Computed properties of Mg6CoNi2 (P2)

This crystal was derived from Mg2Ni (P6222) by replacing 33.3% of the Ni by Co in an ordered pattern.

The DFT code relaxed the cell in PBEsol, with the DFT code's soft PAW datasets, plane waves to 420 eV, Gaussian smearing of 0.1 eV. A copy was also relaxed with the machine-learned potential MACE-MPA-0.

Computing times, on virtual CPUs of a shared Intel Xeon (Granite Rapids) server
Method | k-points | One run
PBEsol | 7×7×2 | 2.9 min on 16 CPUs
MACE-MPA-0 | n/a | under 1 s on 1 CPU
One run is the wall time to compute the 18-atom cell from scratch, at fixed geometry with those k-points, plus any analysis of its bands, orbitals and charges, which differs between methods.

Bulk Mg6CoNi2 was computed with parallel spins. At its relaxed geometry under PBEsol, one antiparallel start ends within 15 meV per magnetic atom, so the true order is left open.

Property | Method and value
Formation energy (eV/atom) | PBEsol gives −0.057, MACE-MPA-0 gives −0.092
Spin moment per atom (μB) | PBEsol gives 0.09
Volume per atom (Å³) | PBEsol gives 16.62, MACE-MPA-0 gives 17.31
Bulk modulus (GPa) | MACE-MPA-0 gives 61

It has no band gap in PBEsol, and the states at the Fermi level are mainly Co d and Ni d. The force field EAM disagrees on the volume per atom, giving 19.17 Å³.

At 0 K, MACE-MPA-0 finds no imaginary vibration in a supercell of 72 atoms. Its PBEsol energy of mixing from Mg2Ni and Mg2Co in the P6222 structure is +16 meV/atom.

The crystal is monoclinic, P2 (No. 3), with a = 5.120 Å, b = 13.102 Å, c = 5.127 Å, β = 119.6°. Its sites are Mg 1b (0, 0.1157, 1/2), 1d (1/2, 0.4498, 1/2), 1c (1/2, 0.7824, 0), 1b (0, 0.8838, 1/2), 1d (1/2, 0.2176, 1/2), 1c (1/2, 0.5507, 0), 2e (0.328, 0.9994, 0.166), 2e (0.162, 0.3336, 0.833), 2e (0.165, 0.6670, 0.330); Co 1a (0, 0.1663, 0), 1b (0, 0.5003, 1/2); Ni 1a (0, 0.5006, 0), 1a (0, 0.8333, 0), 1c (1/2, 0.1664, 0), 1d (1/2, 0.8333, 1/2).